Relaxed structures: Cd3SSe2

One point defect at a time was put into Cd3SSe2: Se vacancy (site 4 of 4); Cd vacancy (site 3 of 6). The perfect cell has 36 atoms. Its lattice was held, and the atoms relaxed.

Cd3SSe2 (P3m1), relaxed in PBEsol (VASP):
{"group": "P3m1", "cell": {"a": 4.247, "c": 20.793}, "sites": [["Cd", "1a", 0, 0, 0.1713], ["Cd", "1a", 0, 0, 0.4999], ["Cd", "1a", 0, 0, 0.8289], ["Cd", "1b", "1/3", "2/3", 0.0001], ["Cd", "1b", "1/3", "2/3", 0.3426], ["Cd", "1b", "1/3", "2/3", 0.6574], ["S", "1a", 0, 0, 0.6219], ["S", "1b", "1/3", "2/3", 0.4643], ["Se", "1a", 0, 0, 0.2981], ["Se", "1a", 0, 0, 0.9557], ["Se", "1b", "1/3", "2/3", 0.1269], ["Se", "1b", "1/3", "2/3", 0.7846]]}

A neutral Se vacancy (site 4 of 4) in Cd3SSe2 (P3m1), 36-atom cell, relaxed in PBEsol (VASP):
{"group": "P31m", "cell": {"a": 7.356, "c": 20.793}, "sites": [["Cd", "1a", 0, 0, 0.3128], ["Cd", "1a", 0, 0, 0.6593], ["Cd", "1a", 0, 0, 0.997], ["Cd", "2b", "1/3", "2/3", 0.0123], ["Cd", "2b", "1/3", "2/3", 0.3384], ["Cd", "2b", "1/3", "2/3", 0.653], ["Cd", "3c", 0, 0.2775, 0.1834], ["Cd", "3c", 0, 0.3267, 0.4929], ["Cd", "3c", 0, 0.3416, 0.8311], ["S", "1a", 0, 0, 0.5359], ["S", "2b", "1/3", "2/3", 0.5297], ["S", "3c", 0, 0.3211, 0.3694], ["Se", "1a", 0, 0, 0.8711], ["Se", "2b", "1/3", "2/3", 0.2112], ["Se", "2b", "1/3", "2/3", 0.8819], ["Se", "3c", 0, 0.3206, 0.0541], ["Se", "3c", 0, 0.3376, 0.7025]]}

A neutral Cd vacancy (site 3 of 6) in Cd3SSe2 (P3m1), 36-atom cell, spin-polarized, relaxed in PBEsol (VASP):
{"group": "P31m", "cell": {"a": 7.356, "c": 20.793}, "sites": [["Cd", "1a", 0, 0, 0.1721], ["Cd", "1a", 0, 0, 0.8262], ["Cd", "2b", "1/3", "2/3", 0.1738], ["Cd", "2b", "1/3", "2/3", 0.5014], ["Cd", "2b", "1/3", "2/3", 0.8266], ["Cd", "3c", 0, 0.6658, 0.9998], ["Cd", "3c", 0, 0.6667, 0.6511], ["Cd", "3c", 0, 0.675, 0.3483], ["S", "1a", 0, 0, 0.3841], ["S", "2b", "1/3", "2/3", 0.3775], ["S", "3c", 0, 0.6623, 0.5326], ["Se", "1a", 0, 0, 0.0447], ["Se", "1a", 0, 0, 0.7], ["Se", "2b", "1/3", "2/3", 0.0458], ["Se", "2b", "1/3", "2/3", 0.7004], ["Se", "3c", 0, 0.6668, 0.8729], ["Se", "3c", 0, 0.668, 0.2177]]}
